Relaxed structures: Mg5SSe4

Films of Mg5SSe4 with (010) faces were cut to different thicknesses. Each has the bulk's composition, and bare surfaces. The in-plane lattice was held at the bulk's, and all atoms relaxed.

The (010) surface of Mg5SSe4 (Immm), 5.4 Å film, relaxed in HSE06:
20
Lattice="19.1395 0 0 0 3.8251 0 0 0 15.7" pbc="T T F"
Se 7.637 0 6.241
Se 11.503 0 6.241
Se 3.764 0 6.364
Se 15.376 0 6.364
S 0 0 6.589
Mg 9.57 1.913 6.613
Mg 5.71 1.913 6.707
Mg 13.429 1.913 6.707
Mg 1.827 1.913 6.832
Mg 17.313 1.913 6.832
Mg 7.743 0 8.868
Mg 11.397 0 8.868
Mg 3.859 0 8.993
Mg 15.28 0 8.993
Mg 0 0 9.087
S 9.57 1.913 9.111
Se 5.806 1.913 9.336
Se 13.334 1.913 9.336
Se 1.933 1.913 9.46
Se 17.206 1.913 9.46

The (010) surface of Mg5SSe4 (Immm), 5.4 Å film, relaxed in PBEsol:
20
Lattice="19.0887 0 0 0 3.8149 0 0 0 15.7" pbc="T T F"
Se 7.616 0 6.235
Se 11.473 0 6.235
Se 3.753 0 6.359
Se 15.336 0 6.359
S 0 0 6.586
Mg 9.544 1.907 6.613
Mg 5.695 1.907 6.712
Mg 13.393 1.907 6.712
Mg 1.822 1.907 6.836
Mg 17.267 1.907 6.836
Mg 7.723 0 8.864
Mg 11.366 0 8.864
Mg 3.849 0 8.988
Mg 15.24 0 8.988
Mg 0 0 9.087
S 9.544 1.907 9.114
Se 5.791 1.907 9.342
Se 13.297 1.907 9.342
Se 1.929 1.907 9.465
Se 17.16 1.907 9.465

The (010) surface of Mg5SSe4 (Immm), 5.4 Å film, relaxed in r2SCAN:
20
Lattice="19.181 0 0 0 3.8271 0 0 0 15.7" pbc="T T F"
Se 7.654 0 6.247
Se 11.527 0 6.247
Se 3.774 0 6.369
Se 15.407 0 6.369
S 0 0 6.588
Mg 9.591 1.914 6.605
Mg 5.723 1.914 6.696
Mg 13.458 1.914 6.696
Mg 1.833 1.914 6.821
Mg 17.348 1.914 6.821
Mg 7.758 0 8.88
Mg 11.423 0 8.88
Mg 3.867 0 9.004
Mg 15.314 0 9.004
Mg 0 0 9.095
S 9.591 1.914 9.112
Se 5.817 1.914 9.331
Se 13.364 1.914 9.331
Se 1.937 1.914 9.453
Se 17.244 1.914 9.453

The (010) surface of Mg5SSe4 (Immm), 8.1 Å film, relaxed in HSE06:
30
Lattice="19.1395 0 0 0 3.8251 0 0 0 18.4001" pbc="T T F"
Se 3.776 0 6.372
Se 7.657 0 6.43
Se 11.483 0 6.43
Se 15.364 0 6.372
S 0 0 6.516
Mg 1.818 1.913 6.604
Mg 5.7 1.913 6.598
Mg 13.44 1.913 6.598
Mg 17.322 1.913 6.604
Mg 9.57 1.913 6.68
Mg 0 0 9.2
Mg 3.836 0 9.2
Mg 7.721 0 9.2
Mg 11.418 0 9.2
Mg 15.303 0 9.2
Se 1.911 1.913 9.2
Se 5.749 1.913 9.2
S 9.57 1.913 9.2
Se 13.391 1.913 9.2
Se 17.228 1.913 9.2
Mg 9.57 1.913 11.72
Mg 1.818 1.913 11.797
Mg 5.7 1.913 11.802
Mg 13.44 1.913 11.802
Mg 17.322 1.913 11.797
S 0 0 11.884
Se 3.776 0 12.028
Se 7.657 0 11.97
Se 11.483 0 11.97
Se 15.364 0 12.028

The (010) surface of Mg5SSe4 (Immm), 8.1 Å film, relaxed in PBEsol:
30
Lattice="19.0887 0 0 0 3.8149 0 0 0 18.4001" pbc="T T F"
Se 3.764 0 6.381
Se 7.636 0 6.434
Se 11.453 0 6.434
Se 15.324 0 6.381
S 0 0 6.522
Mg 1.812 1.907 6.605
Mg 5.685 1.907 6.601
Mg 13.403 1.907 6.601
Mg 17.277 1.907 6.605
Mg 9.544 1.907 6.681
Mg 0 0 9.2
Mg 3.828 0 9.2
Mg 7.703 0 9.2
Mg 11.386 0 9.2
Mg 15.261 0 9.2
Se 1.907 1.907 9.2
Se 5.739 1.907 9.2
S 9.544 1.907 9.2
Se 13.35 1.907 9.2
Se 17.181 1.907 9.2
Mg 9.544 1.907 11.719
Mg 1.812 1.907 11.795
Mg 5.685 1.907 11.8
Mg 13.403 1.907 11.8
Mg 17.277 1.907 11.795
S 0 0 11.878
Se 3.764 0 12.019
Se 7.636 0 11.966
Se 11.453 0 11.966
Se 15.324 0 12.019

The (010) surface of Mg5SSe4 (Immm), 8.1 Å film, relaxed in r2SCAN:
30
Lattice="19.181 0 0 0 3.8271 0 0 0 18.4001" pbc="T T F"
Se 3.786 0 6.368
Se 7.674 0 6.426
Se 11.507 0 6.426
Se 15.395 0 6.368
S 0 0 6.511
Mg 1.825 1.914 6.598
Mg 5.715 1.914 6.593
Mg 13.467 1.914 6.593
Mg 17.356 1.914 6.598
Mg 9.591 1.914 6.672
Mg 0 0 9.2
Mg 3.843 0 9.2
Mg 7.735 0 9.2
Mg 11.446 0 9.2
Mg 15.338 0 9.2
Se 1.915 1.914 9.2
Se 5.76 1.914 9.2
S 9.591 1.914 9.2
Se 13.421 1.914 9.2
Se 17.266 1.914 9.2
Mg 9.591 1.914 11.728
Mg 1.825 1.914 11.802
Mg 5.715 1.914 11.807
Mg 13.467 1.914 11.807
Mg 17.356 1.914 11.802
S 0 0 11.889
Se 3.786 0 12.032
Se 7.674 0 11.974
Se 11.507 0 11.974
Se 15.395 0 12.032

The (010) surface of Mg5SSe4 (Immm), 10.8 Å film, relaxed in HSE06:
40
Lattice="19.1395 0 0 0 3.8251 0 0 0 21.1001" pbc="T T F"
Se 7.651 0 6.343
Se 11.488 0 6.343
Se 3.762 0 6.361
Se 15.378 0 6.361
S 0 0 6.548
Mg 5.703 1.913 6.627
Mg 13.436 1.913 6.627
Mg 1.81 1.913 6.688
Mg 9.57 1.913 6.657
Mg 17.329 1.913 6.688
Mg 7.735 0 9.048
Mg 11.404 0 9.048
Mg 3.85 0 9.084
Mg 15.29 0 9.084
Mg 0 0 9.168
Se 5.764 1.913 9.229
S 9.57 1.913 9.174
Se 13.375 1.913 9.229
Se 1.904 1.913 9.299
Se 17.235 1.913 9.299
Se 7.665 0 11.801
Se 11.474 0 11.801
S 0 0 11.926
Se 3.805 0 11.871
Se 15.334 0 11.871
Mg 9.57 1.913 11.932
Mg 5.72 1.913 12.016
Mg 13.419 1.913 12.016
Mg 1.834 1.913 12.052
Mg 17.305 1.913 12.052
Mg 0 0 14.443
Mg 7.759 0 14.412
Mg 11.38 0 14.412
Mg 3.866 0 14.473
Mg 15.273 0 14.473
S 9.57 1.913 14.552
Se 5.808 1.913 14.739
Se 13.332 1.913 14.739
Se 1.918 1.913 14.757
Se 17.221 1.913 14.757

The (010) surface of Mg5SSe4 (Immm), 10.8 Å film, relaxed in PBEsol:
40
Lattice="19.0887 0 0 0 3.8149 0 0 0 21.1001" pbc="T T F"
Se 7.631 0 6.348
Se 11.458 0 6.348
Se 3.751 0 6.367
Se 15.337 0 6.367
S 0 0 6.56
Mg 5.688 1.908 6.638
Mg 13.401 1.908 6.638
Mg 1.805 1.908 6.699
Mg 9.544 1.908 6.667
Mg 17.284 1.908 6.699
Mg 7.715 0 9.049
Mg 11.374 0 9.049
Mg 3.84 0 9.084
Mg 15.249 0 9.084
Mg 0 0 9.176
Se 5.753 1.908 9.24
S 9.544 1.908 9.185
Se 13.336 1.908 9.24
Se 1.903 1.908 9.309
Se 17.186 1.908 9.309
Se 7.642 0 11.792
Se 11.447 0 11.792
S 0 0 11.915
Se 3.792 0 11.86
Se 15.297 0 11.86
Mg 9.544 1.908 11.924
Mg 5.704 1.908 12.016
Mg 13.384 1.908 12.016
Mg 1.829 1.908 12.052
Mg 17.259 1.908 12.052
Mg 0 0 14.433
Mg 7.74 0 14.401
Mg 11.349 0 14.401
Mg 3.857 0 14.462
Mg 15.232 0 14.462
S 9.544 1.908 14.54
Se 5.793 1.908 14.733
Se 13.296 1.908 14.733
Se 1.913 1.908 14.752
Se 17.175 1.908 14.752

The (010) surface of Mg5SSe4 (Immm), 10.8 Å film, relaxed in r2SCAN:
40
Lattice="19.181 0 0 0 3.8271 0 0 0 21.1001" pbc="T T F"
Se 7.669 0 6.344
Se 11.512 0 6.344
Se 3.772 0 6.36
Se 15.409 0 6.36
S 0 0 6.542
Mg 5.717 1.914 6.615
Mg 9.591 1.914 6.647
Mg 13.464 1.914 6.615
Mg 1.817 1.914 6.675
Mg 17.364 1.914 6.675
Mg 3.856 0 9.093
Mg 7.749 0 9.057
Mg 11.432 0 9.057
Mg 15.325 0 9.093
Mg 0 0 9.172
Se 5.775 1.914 9.222
S 9.591 1.914 9.172
Se 13.406 1.914 9.222
Se 1.908 1.914 9.29
Se 17.274 1.914 9.29
Se 7.683 0 11.81
Se 11.498 0 11.81
S 0 0 11.928
Se 3.816 0 11.878
Se 15.365 0 11.878
Mg 9.591 1.914 11.928
Mg 1.842 1.914 12.043
Mg 5.735 1.914 12.007
Mg 13.446 1.914 12.007
Mg 17.339 1.914 12.043
Mg 7.773 0 14.425
Mg 11.408 0 14.425
Mg 0 0 14.453
Mg 3.874 0 14.485
Mg 15.307 0 14.485
S 9.591 1.914 14.558
Se 5.818 1.914 14.74
Se 13.363 1.914 14.74
Se 1.922 1.914 14.756
Se 17.259 1.914 14.756
